Relaxed structures: Mg2ZnS2Te

In Mg2ZnS2Te, every Zn atom was replaced by Be, Cd or Hg. Each began in the structure of Mg2ZnS2Te, and the atoms and the lattice relaxed within its symmetry.

Mg2ZnS2Te (Cmc21), relaxed in HSE06 (VASP):
{"group": "Cmc2_1", "cell": {"a": 12.255, "b": 7.167, "c": 6.755}, "sites": [["Mg", "8b", 0.1809, 0.1527, 0.4898], ["S", "8b", 0.1665, 0.1645, 0.1259], ["Te", "4a", 0, 0.3376, 0.6402], ["Zn", "4a", 0, 0.3067, 0.0309]]}

Mg2BeS2Te (Cmc21), relaxed in PBEsol (VASP):
{"group": "Cmc2_1", "cell": {"a": 11.609, "b": 7.004, "c": 6.59}, "sites": [["Be", "4a", 0, 0.3087, 0.0333], ["Mg", "8b", 0.1763, 0.1548, 0.4868], ["S", "8b", 0.1541, 0.1727, 0.1157], ["Te", "4a", 0, 0.3623, 0.6643]]}

Mg2BeS2Te (Cmc21), relaxed in r2SCAN (VASP):
{"group": "Cmc2_1", "cell": {"a": 11.674, "b": 7.019, "c": 6.619}, "sites": [["Be", "4a", 0, 0.3079, 0.0331], ["Mg", "8b", 0.1765, 0.1545, 0.487], ["S", "8b", 0.1548, 0.1725, 0.1167], ["Te", "4a", 0, 0.3595, 0.6621]]}

Mg2CdS2Te (Cmc21), relaxed in PBEsol (VASP):
{"group": "Cmc2_1", "cell": {"a": 12.676, "b": 7.26, "c": 6.819}, "sites": [["Cd", "4a", 0, 0.3047, 0.9662], ["Mg", "8b", 0.184, 0.1507, 0.5087], ["S", "8b", 0.1753, 0.1592, 0.8682], ["Te", "4a", 0, 0.3188, 0.3773]]}

Mg2CdS2Te (Cmc21), relaxed in r2SCAN (VASP):
{"group": "Cmc2_1", "cell": {"a": 12.794, "b": 7.273, "c": 6.831}, "sites": [["Cd", "4a", 0, 0.3046, 0.9651], ["Mg", "8b", 0.1841, 0.1504, 0.5085], ["S", "8b", 0.1766, 0.1593, 0.868], ["Te", "4a", 0, 0.3152, 0.3793]]}

Mg2HgS2Te (Cmc21), relaxed in PBEsol (VASP):
{"group": "Cmc2_1", "cell": {"a": 12.656, "b": 7.264, "c": 6.871}, "sites": [["Hg", "4a", 0, 0.3098, 0.9716], ["Mg", "8b", 0.1856, 0.1495, 0.5086], ["S", "8b", 0.176, 0.1581, 0.8651], ["Te", "4a", 0, 0.3161, 0.3784]]}

Mg2HgS2Te (Cmc21), relaxed in r2SCAN (VASP):
{"group": "Cmc2_1", "cell": {"a": 12.787, "b": 7.274, "c": 6.884}, "sites": [["Hg", "4a", 0, 0.3118, 0.9719], ["Mg", "8b", 0.1859, 0.149, 0.5081], ["S", "8b", 0.1774, 0.1583, 0.8645], ["Te", "4a", 0, 0.3118, 0.3804]]}

Mg2CdS2Te (Cmc21), held on the lattice of Mg2ZnS2Te, relaxed in HSE06 (VASP):
{"group": "Cmc2_1", "cell": {"a": 12.255, "b": 7.167, "c": 6.755}, "sites": [["Cd", "4a", 0, 0.3037, 0.0334], ["Mg", "8b", 0.1848, 0.1505, 0.4897], ["S", "8b", 0.1773, 0.1549, 0.134], ["Te", "4a", 0, 0.3189, 0.6218]]}

Mg2CdS2Te (Cmc21), held on the lattice of Mg2ZnS2Te, relaxed in PBEsol (VASP):
{"group": "Cmc2_1", "cell": {"a": 12.146, "b": 7.141, "c": 6.734}, "sites": [["Cd", "4a", 0, 0.3036, 0.0326], ["Mg", "8b", 0.1851, 0.1508, 0.4892], ["S", "8b", 0.1764, 0.1544, 0.1341], ["Te", "4a", 0, 0.3214, 0.6234]]}

Mg2CdS2Te (Cmc21), held on the lattice of Mg2ZnS2Te, relaxed in r2SCAN (VASP):
{"group": "Cmc2_1", "cell": {"a": 12.223, "b": 7.151, "c": 6.75}, "sites": [["Cd", "4a", 0, 0.304, 0.0336], ["Mg", "8b", 0.185, 0.15, 0.4892], ["S", "8b", 0.1776, 0.155, 0.1343], ["Te", "4a", 0, 0.318, 0.6219]]}
